Relaxed structures from a DFT study of Ni on Ta's site in Ta3N5 (Cmcm)

They can include metastable forms and reference structures, such as a clean host or a free molecule. Learned potentials proposed many of the starting structures, and made any amorphous part.

A periodic cell (N50NiTa29, charge -2, atomic moments summing to 1 μB), relaxed in r2SCAN:
80
Lattice="0 -10.2616 0 0 0 10.2984 -9.6807 -5.1308 0" pbc="T T T"
Ta -7.737 -11.623 0.603
Ta -3.86 -11.631 0.616
Ta -9.675 -6.487 0.62
Ta -5.811 -6.503 0.618
Ta -1.931 -6.494 0.605
N -9.68 -12.214 0.737
N -5.801 -12.231 0.765
N -7.747 -7.089 0.77
N -3.878 -7.1 0.763
N -1.934 -1.96 0.771
N -7.752 -9.777 1.222
N -3.879 -9.781 1.228
N -0.004 -9.77 1.228
N -5.804 -4.649 1.228
N -1.931 -4.646 1.222
N -7.747 -12.672 2.579
Ta -7.776 -8.261 2.58
Ta -0.011 -8.251 2.582
Ta -3.883 -8.244 2.571
N -5.812 -7.582 2.575
N -1.937 -7.542 2.577
Ta -5.819 -3.112 2.577
Ta -1.925 -3.128 2.58
N -0.002 -2.464 2.555
N -3.871 -2.448 2.58
N 0 -9.781 3.841
N -7.793 -9.807 3.936
N -3.859 -9.787 3.921
N -5.819 -4.654 3.922
N -1.888 -4.676 3.934
N -5.804 -12.237 4.39
N -7.75 -7.095 4.378
N -3.878 -7.106 4.386
N -1.928 -1.967 4.383
Ta -3.852 -11.639 4.531
N -0.002 -7.209 4.453
Ta -5.822 -6.504 4.535
Ta -7.747 -11.696 4.571
Ta -1.935 -6.562 4.574
Ta -9.675 -6.426 4.583
Ni -0.004 -8.878 5.591
Ta -7.755 -8.911 5.752
Ta -3.846 -8.894 5.771
Ta -5.834 -3.76 5.78
Ta -1.921 -3.778 5.751
N -7.735 -13.425 5.923
N -9.675 -8.3 5.913
N -5.815 -8.297 5.907
N -1.946 -8.291 5.928
N -3.858 -3.169 5.906
N -9.676 -5.557 6.338
N -3.865 -10.754 6.372
N -7.718 -10.749 6.392
N -5.807 -5.622 6.373
N -1.955 -5.617 6.392
N -5.789 -12.986 7.726
Ta -7.762 -12.319 7.688
Ta -3.852 -12.288 7.71
N -3.889 -7.859 7.735
N -7.749 -7.809 7.729
Ta -5.808 -7.157 7.713
Ta -1.898 -7.19 7.692
Ta -9.672 -7.045 7.676
N -1.922 -2.668 7.723
N -9.677 -12.858 7.846
N -7.73 -10.74 9.072
N -3.88 -10.747 9.073
N -9.674 -5.587 9.083
N -5.795 -5.616 9.073
N -1.948 -5.61 9.072
N -5.821 -8.288 9.547
N -3.858 -3.159 9.541
N -0.001 -3.135 9.527
N -7.721 -13.428 9.552
N -1.955 -8.3 9.55
Ta -7.766 -8.89 9.656
Ta -3.887 -8.889 9.669
Ta -0.003 -8.85 9.652
Ta -5.803 -3.761 9.673
Ta -1.923 -3.762 9.66

A periodic cell (N50NiTa29, charge -2, atomic moments summing to 2.7 μB), relaxed in r2SCAN:
80
Lattice="0 -10.2616 0 0 0 10.2984 -9.6807 -5.1308 0" pbc="T T T"
Ta -7.736 -11.628 0.608
Ta -3.865 -11.635 0.614
Ta -9.677 -6.489 0.625
Ta -5.805 -6.504 0.615
Ta -1.933 -6.497 0.611
N 0 -7.083 0.745
N -5.801 -12.234 0.76
N -7.743 -7.092 0.767
N -3.878 -7.104 0.757
N -1.937 -1.961 0.767
N -9.68 -14.903 1.227
N -7.743 -9.779 1.229
N -3.885 -9.783 1.224
N -5.799 -4.652 1.225
N -1.944 -4.648 1.228
N -7.733 -12.694 2.566
Ta -7.771 -8.251 2.581
Ta -3.888 -8.249 2.576
Ta -0.011 -8.229 2.582
N -5.81 -7.565 2.575
N -1.952 -7.564 2.565
Ta -5.816 -3.115 2.58
Ta -1.934 -3.119 2.585
N -0.002 -2.468 2.562
N -3.873 -2.431 2.578
N -7.73 -9.783 3.933
N -3.862 -9.786 3.922
N -0.002 -9.77 3.867
N -5.815 -4.655 3.922
N -1.951 -4.652 3.931
N -0.001 -7.03 4.315
N -5.81 -12.247 4.393
N -7.748 -7.088 4.386
N -3.872 -7.113 4.392
N -1.933 -1.96 4.389
Ta -7.767 -11.665 4.548
Ta -3.864 -11.636 4.535
Ta -5.81 -6.504 4.536
Ta -1.912 -6.532 4.549
Ta -9.675 -6.436 4.585
Ni -0.004 -8.944 5.642
Ta -7.741 -8.905 5.757
Ta -3.821 -8.885 5.773
Ta -5.858 -3.752 5.775
Ta -1.935 -3.772 5.758
N -7.788 -13.406 5.914
N -9.677 -8.341 5.913
N -5.793 -8.302 5.908
N -1.889 -8.275 5.914
N -3.881 -3.167 5.907
N -7.721 -10.744 6.386
N -3.85 -10.748 6.375
N -9.671 -5.642 6.376
N -5.827 -5.618 6.373
N -1.952 -5.613 6.385
N -5.805 -12.985 7.716
Ta -7.772 -12.304 7.696
Ta -3.863 -12.291 7.711
N -3.87 -7.855 7.719
N -7.738 -7.825 7.726
Ta -5.799 -7.161 7.713
Ta -1.884 -7.173 7.699
Ta -9.671 -7.105 7.683
N -1.935 -2.691 7.724
N -9.676 -12.851 7.865
N -7.724 -10.741 9.077
N -3.881 -10.747 9.07
N -9.679 -5.609 9.084
N -5.793 -5.618 9.068
N -1.951 -5.611 9.075
N -5.813 -8.287 9.539
N -3.866 -3.156 9.539
N -7.725 -13.432 9.554
N -1.95 -8.305 9.551
N 0 -3.165 9.551
Ta -7.762 -8.893 9.67
Ta -3.88 -8.892 9.671
Ta -0.002 -8.878 9.659
Ta -5.808 -3.765 9.676
Ta -1.929 -3.765 9.671

A periodic cell (N50NiTa29, charge -4, atomic moments summing to 1 μB), relaxed in r2SCAN:
80
Lattice="0 -10.2616 0 0 0 10.2984 -9.6807 -5.1308 0" pbc="T T T"
Ta -7.74 -11.639 0.607
Ta -3.862 -11.642 0.628
Ta -9.673 -6.484 0.611
Ta -5.806 -6.512 0.624
Ta -1.925 -6.507 0.616
N 0 -7.076 0.733
N -5.798 -12.24 0.762
N -7.746 -7.096 0.768
N -3.881 -7.108 0.76
N -1.932 -1.962 0.772
N -9.664 -14.898 1.168
N -7.745 -9.791 1.236
N -3.897 -9.788 1.234
N -5.786 -4.657 1.229
N -1.938 -4.658 1.236
N -7.723 -12.704 2.567
Ta -7.778 -8.262 2.589
Ta -0.014 -8.259 2.604
Ta -3.888 -8.249 2.586
N -5.816 -7.563 2.572
N -1.96 -7.574 2.567
Ta -5.816 -3.118 2.591
Ta -1.929 -3.13 2.594
N -0.002 -2.499 2.562
N -3.866 -2.425 2.575
N -0.034 -9.829 3.719
N -7.704 -9.789 3.934
N -3.864 -9.784 3.924
N -5.817 -4.653 3.922
N -1.979 -4.66 3.934
N -9.679 -12.118 4.285
N -5.794 -12.239 4.387
N -7.752 -7.08 4.384
N -3.884 -7.104 4.387
N -1.93 -1.961 4.392
Ta -3.855 -11.628 4.55
Ta -5.821 -6.498 4.547
Ta -7.77 -11.687 4.566
Ta -1.906 -6.56 4.586
Ta -9.676 -6.397 4.581
Ni -9.626 -14.213 5.526
Ta -1.932 -3.779 5.743
Ta -7.747 -8.913 5.75
Ta -3.821 -8.862 5.781
Ta -5.853 -3.733 5.786
N -7.75 -13.389 5.92
N -9.677 -8.387 5.906
N -5.803 -8.288 5.907
N -1.927 -8.255 5.922
N -3.871 -3.157 5.912
N -7.718 -10.742 6.395
N -3.833 -10.743 6.385
N -9.647 -5.66 6.399
N -5.833 -5.613 6.381
N -1.943 -5.61 6.399
N -5.782 -12.991 7.737
Ta -7.773 -12.319 7.676
Ta -3.851 -12.292 7.715
N -3.896 -7.866 7.743
N -7.738 -7.85 7.736
Ta -5.812 -7.165 7.713
Ta -1.889 -7.186 7.686
Ta -9.672 -7.104 7.653
N -1.934 -2.703 7.732
N -9.68 -12.766 7.928
N -3.884 -10.751 9.077
N -7.697 -10.748 9.081
N -5.793 -5.621 9.072
N -1.983 -5.617 9.084
N 0 -0.492 9.071
N -7.716 -13.444 9.55
Ta -0.005 -8.88 9.636
N -5.821 -8.289 9.553
N -1.962 -8.319 9.551
N -3.858 -3.156 9.555
N 0 -3.185 9.563
Ta -7.767 -8.905 9.672
Ta -3.889 -8.897 9.678
Ta -5.802 -3.767 9.678
Ta -1.924 -3.775 9.672

A periodic cell (N100NiTa59, charge -3, atomic moments summing to 1.9 μB), relaxed in r2SCAN:
160
Lattice="5.8084 -5.1308 10.2984 5.8084 -5.1308 -10.2984 13.553 5.1308 0" pbc="T T T"
Ta 15.489 -1.359 -9.685
N 13.556 -1.965 -9.545
N 5.806 -4.64 -9.109
Ta 9.683 -3.108 -7.729
Ta 13.56 -3.103 -7.732
N 11.627 -2.421 -7.733
N 15.494 -2.42 -7.727
N 5.807 -4.63 -6.464
N 9.682 -4.644 -6.387
N 13.551 -4.644 -6.382
N 15.492 0.485 -6.383
N 9.696 -1.97 -5.926
N 13.56 -1.967 -5.915
N 17.436 -1.955 -5.908
N 21.284 -1.953 -5.909
Ta 9.668 -6.485 -5.769
Ta 11.619 -1.374 -5.765
Ta 15.503 -1.354 -5.764
Ta 7.723 -1.413 -5.741
Ta 19.361 -1.241 -5.705
Ni 5.81 -3.758 -4.558
Ta 13.553 -3.753 -4.537
Ta 17.439 -3.753 -4.533
Ta 9.645 -3.739 -4.534
Ta 15.529 1.392 -4.532
N 15.489 -3.157 -4.392
N 19.361 -3.212 -4.379
N 3.858 -3.123 -4.397
N 7.764 -3.122 -4.399
N 11.623 -3.147 -4.393
N 13.551 1.981 -4.395
N 9.661 -5.607 -3.931
N 13.55 -5.608 -3.93
N 7.742 -0.475 -3.906
N 11.621 -0.478 -3.92
N 15.508 -0.477 -3.926
N 19.364 -0.508 -3.897
N 11.617 -7.817 -2.586
Ta 9.677 -7.137 -2.586
Ta 13.558 -7.146 -2.578
N 9.698 -2.718 -2.566
N 13.558 -2.706 -2.575
N 17.421 -2.699 -2.575
N 21.3 -2.697 -2.576
Ta 3.908 -2.057 -2.62
Ta 7.719 -2.057 -2.62
Ta 11.616 -2.027 -2.578
Ta 15.497 -2.01 -2.584
Ta 19.363 -1.959 -2.633
N 11.614 2.425 -2.577
N 15.476 2.414 -2.567
Ta 13.561 3.105 -2.579
N 5.812 -2.635 -2.48
N 9.686 -5.61 -1.231
N 13.565 -5.61 -1.232
N 17.433 -5.609 -1.231
N 21.297 -5.609 -1.231
N 3.86 -0.485 -1.229
N 7.764 -0.485 -1.226
N 11.615 -0.485 -1.225
N 15.479 -0.48 -1.226
N 19.36 -0.476 -1.201
N 9.677 -8.285 -0.769
N 13.555 -8.289 -0.77
N 3.861 -3.166 -0.755
N 7.761 -3.165 -0.752
N 11.628 -3.158 -0.754
N 15.492 -3.154 -0.761
N 9.681 1.972 -0.764
N 13.545 1.969 -0.76
N 19.359 -3.165 -0.741
Ta 11.611 -8.891 -0.623
Ta 9.686 -3.762 -0.621
Ta 13.563 -3.762 -0.618
Ta 5.811 -3.743 -0.65
Ta 17.442 -3.75 -0.628
Ta 21.28 -3.746 -0.628
Ta 7.748 1.357 -0.629
Ta 11.616 1.367 -0.616
Ta 15.488 1.375 -0.621
Ta 9.693 -6.505 0.621
Ta 13.546 -6.507 0.622
Ta 17.425 -6.496 0.611
Ta 3.871 -1.367 0.599
Ta 7.751 -1.369 0.6
Ta 11.619 -1.369 0.622
Ta 15.485 -1.36 0.618
Ta 19.361 -1.353 0.618
Ta 13.55 3.77 0.617
N 11.619 -7.085 0.731
N 15.496 -7.098 0.75
N 5.811 -1.959 0.757
N 9.686 -1.97 0.767
N 13.554 -1.97 0.767
N 17.421 -1.964 0.762
N 21.295 -1.965 0.757
N 11.612 3.166 0.754
N 15.487 3.166 0.756
N 9.69 -4.65 1.227
N 13.557 -4.65 1.224
N 5.805 -4.64 1.239
N 17.421 -4.646 1.224
N 21.293 -4.644 1.222
N 3.879 0.485 1.219
N 7.751 0.486 1.223
N 11.618 0.485 1.226
N 15.479 0.487 1.227
N 13.551 2.688 2.548
Ta 11.615 -8.249 2.621
N 9.671 -7.559 2.563
N 13.568 -7.557 2.561
Ta 5.798 -3.108 2.564
Ta 9.673 -3.127 2.586
Ta 13.554 -3.128 2.588
Ta 17.423 -3.113 2.57
Ta 21.296 -3.108 2.573
N 3.868 -2.425 2.574
N 7.744 -2.431 2.575
N 11.618 -2.441 2.577
N 15.487 -2.43 2.575
N 19.354 -2.432 2.575
Ta 11.635 2.037 2.582
Ta 15.467 2.038 2.581
N 5.803 -4.644 3.925
N 9.648 -4.649 3.934
N 13.586 -4.648 3.933
N 17.43 -4.647 3.923
N 11.613 0.489 3.918
N 15.492 0.49 3.92
N 11.619 -6.993 4.311
N 5.805 -1.961 4.388
N 9.68 -1.956 4.384
N 13.552 -1.954 4.385
N 17.421 -1.966 4.384
N 21.287 -1.969 4.375
Ta 7.739 -1.364 4.526
Ta 11.613 -1.361 4.53
Ta 15.489 -1.359 4.531
Ta 19.363 -1.37 4.533
Ta 9.705 -6.542 4.558
Ta 5.806 -3.758 5.761
Ta 9.68 -3.775 5.752
Ta 13.559 -3.776 5.752
Ta 17.434 -3.76 5.764
Ta 15.477 1.38 5.766
N 3.873 -3.159 5.904
N 7.746 -3.159 5.906
N 11.62 -3.164 5.905
N 15.491 -3.159 5.907
N 9.695 -5.606 6.391
N 11.606 -0.483 6.369
N 15.503 -0.481 6.371
N 19.366 -0.478 6.374
N 9.683 -2.69 7.721
N 13.556 -2.691 7.722
Ta 11.621 -2.018 7.718
Ta 15.492 -2.015 7.721
N 19.359 -0.483 9.055
N 11.62 -3.163 9.53
Ta 9.682 -3.773 9.668

A periodic cell (N100NiTa59, charge -1), relaxed in r2SCAN:
160
Lattice="5.8084 -5.1308 10.2984 5.8084 -5.1308 -10.2984 13.553 5.1308 0" pbc="T T T"
Ta 15.484 -1.361 -9.678
N 13.551 -1.967 -9.531
N 5.806 -4.648 -9.021
Ta 9.674 -3.107 -7.724
Ta 13.552 -3.112 -7.723
N 11.611 -2.433 -7.719
N 15.489 -2.43 -7.72
N 13.551 -4.652 -6.372
N 9.673 -4.649 -6.377
N 15.497 0.481 -6.375
N 5.805 -4.561 -6.304
N 9.681 -1.978 -5.898
N 13.554 -1.976 -5.907
N 17.433 -1.953 -5.906
N 21.291 -1.952 -5.906
Ta 9.675 -6.497 -5.769
N 5.807 -2.04 -5.814
Ta 11.619 -1.378 -5.758
Ta 15.496 -1.37 -5.769
Ta 7.747 -1.405 -5.735
Ta 19.362 -1.287 -5.681
Ni 5.807 -3.647 -4.565
Ta 9.652 -3.775 -4.524
Ta 13.55 -3.765 -4.527
Ta 17.435 -3.745 -4.522
Ta 15.519 1.358 -4.525
N 3.894 -3.186 -4.394
N 7.724 -3.186 -4.398
N 11.616 -3.163 -4.387
N 15.493 -3.165 -4.384
N 19.363 -3.122 -4.384
N 13.554 1.968 -4.378
N 9.686 -5.621 -3.921
N 13.551 -5.619 -3.919
N 7.772 -0.493 -3.905
N 11.619 -0.485 -3.917
N 15.486 -0.489 -3.923
N 19.365 -0.405 -3.924
N 11.62 -7.842 -2.56
Ta 13.558 -7.155 -2.567
Ta 9.682 -7.148 -2.566
N 5.812 -2.723 -2.591
N 9.682 -2.718 -2.581
N 13.555 -2.709 -2.57
N 17.434 -2.672 -2.572
N 21.295 -2.671 -2.572
Ta 3.901 -2.06 -2.609
Ta 7.727 -2.059 -2.612
Ta 11.618 -2.03 -2.578
Ta 15.498 -2.017 -2.57
Ta 19.366 -1.909 -2.611
N 11.618 2.434 -2.567
N 15.493 2.416 -2.577
Ta 13.563 3.108 -2.566
N 9.683 -5.61 -1.222
N 13.559 -5.613 -1.223
N 17.433 -5.606 -1.222
N 21.29 -5.608 -1.222
N 3.897 -0.492 -1.223
N 7.731 -0.493 -1.223
N 11.616 -0.485 -1.222
N 15.489 -0.481 -1.219
N 19.364 -0.466 -1.198
N 9.677 -8.293 -0.753
N 13.555 -8.296 -0.752
N 3.877 -3.159 -0.76
N 7.745 -3.159 -0.761
N 11.618 -3.16 -0.757
N 15.495 -3.159 -0.757
N 19.362 -3.133 -0.769
N 9.68 1.971 -0.758
N 13.555 1.975 -0.75
Ta 11.616 -8.888 -0.596
Ta 9.68 -3.757 -0.616
Ta 13.558 -3.761 -0.616
Ta 5.811 -3.75 -0.618
Ta 17.441 -3.748 -0.622
Ta 21.283 -3.749 -0.623
Ta 7.744 1.355 -0.624
Ta 11.616 1.367 -0.612
Ta 15.494 1.373 -0.611
Ta 9.684 -6.5 0.623
Ta 13.552 -6.501 0.623
Ta 17.426 -6.494 0.619
Ta 3.875 -1.368 0.613
Ta 7.748 -1.371 0.612
Ta 11.618 -1.363 0.623
Ta 15.486 -1.363 0.626
Ta 19.36 -1.358 0.633
Ta 13.552 3.76 0.645
N 11.616 -7.097 0.756
N 15.49 -7.096 0.766
N 5.811 -1.968 0.772
N 9.684 -1.972 0.769
N 13.553 -1.972 0.769
N 17.425 -1.965 0.773
N 21.296 -1.966 0.769
N 11.611 3.165 0.765
N 15.493 3.162 0.765
N 5.807 -4.642 1.242
N 9.677 -4.649 1.227
N 13.553 -4.65 1.229
N 17.433 -4.642 1.226
N 21.288 -4.639 1.227
N 3.864 0.485 1.228
N 7.75 0.482 1.227
N 11.621 0.487 1.232
N 15.486 0.486 1.233
Ta 11.612 -8.239 2.612
N 9.685 -7.533 2.59
N 13.545 -7.532 2.589
Ta 5.804 -3.114 2.584
Ta 9.68 -3.123 2.585
Ta 13.544 -3.125 2.586
Ta 17.419 -3.116 2.581
Ta 21.296 -3.108 2.579
N 3.87 -2.432 2.585
N 7.747 -2.441 2.585
N 11.616 -2.432 2.583
N 15.484 -2.438 2.583
N 19.363 -2.434 2.588
Ta 11.627 2.032 2.587
Ta 15.474 2.032 2.588
N 13.552 2.714 2.575
N 5.806 -4.654 3.937
N 9.715 -4.664 3.936
N 13.516 -4.665 3.936
N 17.425 -4.651 3.931
N 11.624 0.491 3.932
N 15.479 0.491 3.933
N 5.808 -1.974 4.399
N 9.683 -1.972 4.397
N 13.552 -1.972 4.396
N 17.421 -1.967 4.396
N 21.296 -1.977 4.404
Ta 7.743 -1.372 4.535
Ta 11.618 -1.362 4.54
Ta 15.484 -1.362 4.54
Ta 19.358 -1.374 4.549
Ta 9.676 -6.533 4.564
Ta 5.811 -3.763 5.776
Ta 9.687 -3.778 5.767
Ta 13.554 -3.777 5.767
Ta 17.431 -3.762 5.774
Ta 15.483 1.386 5.777
N 3.872 -3.165 5.917
N 7.75 -3.168 5.916
N 11.62 -3.165 5.919
N 15.488 -3.161 5.916
N 9.663 -5.624 6.395
N 11.63 -0.475 6.378
N 15.478 -0.474 6.379
N 19.366 -0.484 6.391
N 9.685 -2.698 7.728
N 13.555 -2.7 7.728
Ta 11.624 -2.015 7.73
Ta 15.491 -2.016 7.729
N 19.365 -0.479 9.098
N 11.619 -3.158 9.541
Ta 9.685 -3.775 9.676

A periodic cell (N100NiTa59, charge -2, atomic moments summing to 1 μB), relaxed in r2SCAN:
160
Lattice="5.8084 -5.1308 10.2984 5.8084 -5.1308 -10.2984 13.553 5.1308 0" pbc="T T T"
Ta 15.48 -1.358 -9.687
N 13.548 -1.964 -9.539
N 5.799 -4.645 -9.086
Ta 9.673 -3.106 -7.73
Ta 13.55 -3.108 -7.73
N 11.613 -2.426 -7.727
N 15.484 -2.424 -7.729
N 5.805 -4.645 -6.465
N 13.55 -4.65 -6.379
N 9.668 -4.643 -6.382
N 15.499 0.487 -6.383
N 5.806 -2.073 -5.852
N 9.68 -1.971 -5.911
N 13.555 -1.971 -5.913
N 17.427 -1.962 -5.915
N 21.288 -1.961 -5.916
Ta 9.67 -6.491 -5.774
Ta 11.619 -1.376 -5.765
Ta 15.496 -1.36 -5.772
Ta 7.738 -1.428 -5.722
Ta 19.358 -1.29 -5.72
Ni 5.806 -3.739 -4.703
Ta 9.65 -3.757 -4.524
Ta 13.551 -3.762 -4.535
Ta 17.434 -3.749 -4.532
Ta 15.519 1.376 -4.525
N 3.863 -3.156 -4.373
N 7.753 -3.155 -4.374
N 11.62 -3.153 -4.394
N 15.49 -3.163 -4.391
N 19.359 -3.153 -4.391
N 13.548 1.975 -4.392
N 19.36 -0.421 -3.964
N 9.673 -5.617 -3.931
N 13.551 -5.617 -3.929
N 7.758 -0.491 -3.9
N 11.616 -0.482 -3.924
N 15.493 -0.485 -3.93
N 11.617 -7.831 -2.58
Ta 13.559 -7.154 -2.579
Ta 9.678 -7.141 -2.584
N 9.697 -2.723 -2.567
N 13.557 -2.711 -2.576
N 17.431 -2.667 -2.584
N 21.288 -2.665 -2.586
Ta 3.905 -2.061 -2.602
Ta 7.72 -2.06 -2.602
Ta 11.618 -2.03 -2.58
Ta 15.495 -2.011 -2.583
Ta 19.362 -1.9 -2.632
N 11.609 2.424 -2.576
N 15.474 2.408 -2.567
Ta 13.557 3.102 -2.579
N 5.81 -2.611 -2.457
N 9.687 -5.609 -1.23
N 13.561 -5.613 -1.233
N 17.434 -5.606 -1.233
N 21.285 -5.606 -1.234
N 3.862 -0.487 -1.22
N 7.763 -0.488 -1.217
N 11.613 -0.487 -1.227
N 15.477 -0.482 -1.225
N 19.36 -0.451 -1.216
N 9.672 -8.294 -0.773
N 13.552 -8.295 -0.767
N 11.628 -3.159 -0.754
N 15.497 -3.159 -0.765
N 19.359 -3.128 -0.784
N 9.675 1.976 -0.762
N 13.539 1.972 -0.755
N 3.857 -3.164 -0.746
N 7.762 -3.163 -0.744
Ta 11.61 -8.896 -0.628
Ta 9.687 -3.758 -0.621
Ta 13.563 -3.762 -0.622
Ta 5.809 -3.721 -0.641
Ta 17.442 -3.746 -0.635
Ta 21.277 -3.744 -0.638
Ta 7.743 1.356 -0.626
Ta 11.608 1.364 -0.618
Ta 15.482 1.373 -0.618
Ta 9.683 -6.504 0.613
Ta 13.549 -6.507 0.613
Ta 17.423 -6.493 0.609
Ta 3.865 -1.366 0.61
Ta 7.756 -1.371 0.612
Ta 11.62 -1.369 0.62
Ta 15.484 -1.365 0.619
Ta 19.359 -1.344 0.613
Ta 13.544 3.761 0.619
N 11.614 -7.097 0.734
N 15.49 -7.096 0.756
N 5.81 -1.955 0.764
N 9.691 -1.974 0.773
N 13.554 -1.976 0.768
N 17.425 -1.961 0.761
N 21.291 -1.962 0.753
N 11.604 3.166 0.758
N 15.482 3.164 0.761
N 9.686 -4.657 1.225
N 13.557 -4.656 1.22
N 5.804 -4.637 1.238
N 17.433 -4.64 1.215
N 21.283 -4.635 1.214
N 3.864 0.488 1.225
N 7.747 0.485 1.227
N 11.611 0.484 1.225
N 15.477 0.482 1.228
Ta 11.61 -8.247 2.586
N 9.679 -7.541 2.575
N 13.548 -7.539 2.575
Ta 5.8 -3.113 2.569
Ta 9.681 -3.135 2.583
Ta 13.545 -3.138 2.583
Ta 17.422 -3.114 2.569
Ta 21.294 -3.105 2.568
N 3.866 -2.432 2.574
N 7.749 -2.447 2.579
N 11.618 -2.445 2.578
N 15.484 -2.445 2.575
N 19.359 -2.428 2.575
Ta 11.62 2.027 2.579
Ta 15.468 2.028 2.578
N 13.544 2.691 2.554
N 5.802 -4.65 3.928
N 9.718 -4.677 3.934
N 13.512 -4.678 3.933
N 17.427 -4.651 3.921
N 11.616 0.484 3.923
N 15.479 0.486 3.924
N 5.804 -1.967 4.389
N 9.682 -1.973 4.387
N 13.551 -1.974 4.386
N 17.419 -1.967 4.384
N 21.294 -1.972 4.388
Ta 7.741 -1.373 4.526
Ta 11.615 -1.367 4.532
Ta 15.482 -1.366 4.531
Ta 19.356 -1.373 4.536
Ta 9.682 -6.556 4.577
Ta 5.807 -3.761 5.764
Ta 9.686 -3.788 5.756
Ta 13.55 -3.788 5.756
Ta 17.428 -3.761 5.764
Ta 15.476 1.383 5.766
N 3.869 -3.165 5.907
N 7.751 -3.169 5.905
N 11.618 -3.169 5.912
N 15.483 -3.166 5.905
N 9.672 -5.622 6.399
N 11.621 -0.48 6.369
N 15.483 -0.479 6.369
N 19.365 -0.482 6.376
N 9.684 -2.698 7.72
N 13.552 -2.701 7.721
Ta 11.622 -2.018 7.721
Ta 15.486 -2.017 7.718
N 19.359 -0.487 9.065
N 11.616 -3.16 9.535
Ta 9.678 -3.774 9.671

A periodic cell (N50NiTa29, charge -2, net moment 1 μB), relaxed in HSE06:
80
Lattice="0 -10.2616 0 0 0 10.2984 -9.6807 -5.1308 0" pbc="T T T"
Ta -7.74 -11.626 0.602
Ta -3.863 -11.634 0.614
Ta -9.678 -6.49 0.614
Ta -5.813 -6.505 0.615
Ta -1.932 -6.497 0.605
N -0.001 -7.091 0.74
N -5.803 -12.239 0.769
N -7.749 -7.096 0.772
N -3.88 -7.109 0.767
N -1.937 -1.967 0.774
N -7.755 -9.779 1.217
N -3.882 -9.783 1.222
N -0.005 -9.775 1.221
N -5.806 -4.651 1.22
N -1.934 -4.648 1.217
N -0.005 -2.472 2.547
N -7.749 -12.682 2.579
Ta -7.78 -8.265 2.578
Ta -0.014 -8.259 2.58
Ta -3.889 -8.249 2.572
N -5.816 -7.584 2.574
N -1.941 -7.552 2.577
Ta -5.821 -3.118 2.577
Ta -1.929 -3.132 2.579
N -3.874 -2.45 2.579
N -0.001 -9.789 3.845
N -7.79 -9.806 3.942
N -3.864 -9.788 3.929
N -5.817 -4.656 3.929
N -1.894 -4.676 3.941
N -5.803 -12.244 4.384
N -0.003 -7.218 4.445
N -7.749 -7.105 4.373
N -3.882 -7.112 4.38
N -1.932 -1.976 4.378
Ta -3.853 -11.64 4.535
Ta -5.824 -6.506 4.539
Ta -7.745 -11.697 4.573
Ta -1.937 -6.564 4.576
Ta -9.677 -6.441 4.582
Ni -0.002 -8.877 5.592
Ta -7.753 -8.907 5.749
Ta -1.92 -3.775 5.747
Ta -3.847 -8.887 5.77
Ta -5.83 -3.753 5.777
N -7.718 -13.405 5.928
N -9.674 -8.299 5.918
N -5.814 -8.285 5.912
N -1.96 -8.272 5.934
N -3.854 -3.157 5.911
N -9.676 -5.576 6.323
N -3.865 -10.75 6.366
N -7.721 -10.745 6.385
N -5.806 -5.618 6.367
N -1.948 -5.614 6.384
N -5.782 -12.982 7.729
Ta -7.756 -12.311 7.689
Ta -3.849 -12.28 7.711
N -3.89 -7.855 7.738
N -7.745 -7.806 7.73
Ta -1.896 -7.181 7.694
Ta -5.804 -7.149 7.714
Ta -9.669 -7.049 7.676
N -1.921 -2.666 7.725
N -9.674 -12.855 7.851
N -7.729 -10.736 9.082
N -3.876 -10.743 9.081
N -9.673 -5.588 9.084
N -5.795 -5.612 9.081
N -1.945 -5.605 9.083
N -7.719 -13.418 9.546
N -9.679 -8.262 9.526
N -5.82 -8.278 9.543
N -1.953 -8.291 9.544
N -3.855 -3.149 9.538
Ta -7.764 -8.888 9.661
Ta -3.886 -8.885 9.672
Ta -0.001 -8.85 9.657
Ta -5.8 -3.756 9.675
Ta -1.921 -3.759 9.665

A periodic cell (N50NiTa29, charge -3, net moment 2 μB), relaxed in HSE06:
80
Lattice="0 -10.2616 0 0 0 10.2984 -9.6807 -5.1308 0" pbc="T T T"
Ta -7.748 -11.637 0.607
Ta -3.864 -11.639 0.615
Ta -9.679 -6.493 0.62
Ta -5.811 -6.508 0.617
Ta -1.924 -6.509 0.607
N -0.001 -7.093 0.737
N -5.803 -12.245 0.763
N -7.746 -7.101 0.766
N -3.88 -7.113 0.761
N -1.94 -1.972 0.767
N -7.75 -9.79 1.224
N -3.889 -9.786 1.22
N -0.002 -9.777 1.195
N -5.8 -4.654 1.22
N -1.94 -4.659 1.223
N -0.006 -2.488 2.542
N -7.734 -12.705 2.568
Ta -7.78 -8.258 2.584
Ta -0.015 -8.269 2.616
Ta -3.894 -8.247 2.575
N -5.82 -7.566 2.566
N -1.955 -7.58 2.568
Ta -5.818 -3.115 2.583
Ta -1.932 -3.127 2.586
N -3.869 -2.43 2.571
N -0.003 -9.781 3.839
N -7.717 -9.782 3.939
N -3.874 -9.784 3.926
N -5.806 -4.653 3.927
N -1.967 -4.652 3.937
N -0.002 -7.001 4.307
N -5.794 -12.245 4.373
N -7.755 -7.089 4.376
N -3.891 -7.11 4.369
N -1.928 -1.964 4.382
Ta -3.855 -11.634 4.541
Ta -5.822 -6.501 4.543
Ta -7.767 -11.68 4.556
Ta -1.915 -6.549 4.56
Ta -9.678 -6.388 4.59
Ta -7.748 -8.903 5.746
Ni -0.001 -8.894 5.742
Ta -1.924 -3.771 5.745
Ta -3.844 -8.87 5.761
Ta -5.833 -3.735 5.77
N -7.708 -13.376 5.909
N -9.674 -8.36 5.924
N -5.808 -8.273 5.913
N -1.97 -8.244 5.915
N -3.86 -3.142 5.914
N -7.726 -10.74 6.381
N -3.854 -10.74 6.369
N -9.673 -5.673 6.392
N -5.818 -5.607 6.367
N -1.941 -5.61 6.38
N -5.783 -12.977 7.731
Ta -7.756 -12.307 7.682
Ta -3.85 -12.281 7.712
N -7.732 -7.836 7.738
N -3.888 -7.849 7.74
Ta -5.803 -7.151 7.714
Ta -1.895 -7.178 7.685
Ta -9.668 -7.111 7.671
N -1.933 -2.696 7.733
N -9.673 -12.865 7.831
N -7.722 -10.744 9.085
N -3.875 -10.743 9.078
N -9.674 -5.618 9.087
N -5.797 -5.613 9.076
N -1.95 -5.613 9.085
N -7.723 -13.428 9.537
N -5.814 -8.279 9.544
N -1.948 -8.3 9.536
N -3.862 -3.149 9.541
N -9.679 -8.306 9.56
Ta -7.764 -8.895 9.672
Ta -3.881 -8.887 9.675
Ta -0.001 -8.885 9.654
Ta -5.804 -3.76 9.68
Ta -1.924 -3.767 9.674
